Relaxed structures: Cd4SeS3

In Cd4SeS3, one Cd atom in 16 was replaced by Li, Fe or Ag. All runs used one cell of 32 atoms, in which the atoms and the lattice relaxed.

Li substituting for Cd in Cd4SeS3 (P-43m), 1 in 16, relaxed in PBEsol (GPAW):
{"group": "R3m", "cell": {"a": 16.566, "c": 10.12}, "sites": [["Cd", "9b", 0.0004, 0.5002, 0.0064], ["Cd", "9b", 0.0829, 0.1658, 0.6667], ["Cd", "9b", 0.1625, 0.0812, 0.3252], ["Cd", "18c", 0.0884, 0.4159, 0.6657], ["Li", "3a", 0, 0, 0.0149], ["S", "9b", 0.0829, 0.1658, 0.4171], ["S", "9b", 0.1624, 0.0812, 0.0793], ["S", "18c", 0.0003, 0.2501, 0.7491], ["Se", "3a", 0, 0, 0.766], ["Se", "9b", 0.1668, 0.3336, 0.0821]]}

Fe substituting for Cd in Cd4SeS3 (P-43m), 1 in 16, spin-polarized, relaxed in PBEsol (GPAW):
{"group": "R3m", "cell": {"a": 16.534, "c": 10.14}, "sites": [["Cd", "9b", 0, 0.5, 0.0063], ["Cd", "9b", 0.0839, 0.1679, 0.6672], ["Cd", "9b", 0.1611, 0.0805, 0.3268], ["Cd", "18c", 0.0882, 0.4172, 0.6647], ["Fe", "3a", 0, 0, 0.0092], ["S", "9b", 0.0831, 0.1661, 0.4184], ["S", "9b", 0.1542, 0.0771, 0.0771], ["S", "18c", 0.0011, 0.2513, 0.7496], ["Se", "3a", 0, 0, 0.77], ["Se", "9b", 0.1673, 0.3346, 0.0823]]}

Ag substituting for Cd in Cd4SeS3 (P-43m), 1 in 16, relaxed in PBEsol (GPAW):
{"group": "R3m", "cell": {"a": 16.605, "c": 10.144}, "sites": [["Ag", "3a", 0, 0, 0.0144], ["Cd", "9b", 0.0003, 0.5002, 0.006], ["Cd", "9b", 0.084, 0.168, 0.6657], ["Cd", "9b", 0.1626, 0.0813, 0.3281], ["Cd", "18c", 0.0868, 0.415, 0.665], ["S", "9b", 0.083, 0.166, 0.4165], ["S", "9b", 0.1655, 0.0828, 0.0814], ["S", "18c", 0.0836, 0.417, 0.4161], ["Se", "3a", 0, 0, 0.7591], ["Se", "9b", 0.0003, 0.5001, 0.749]]}
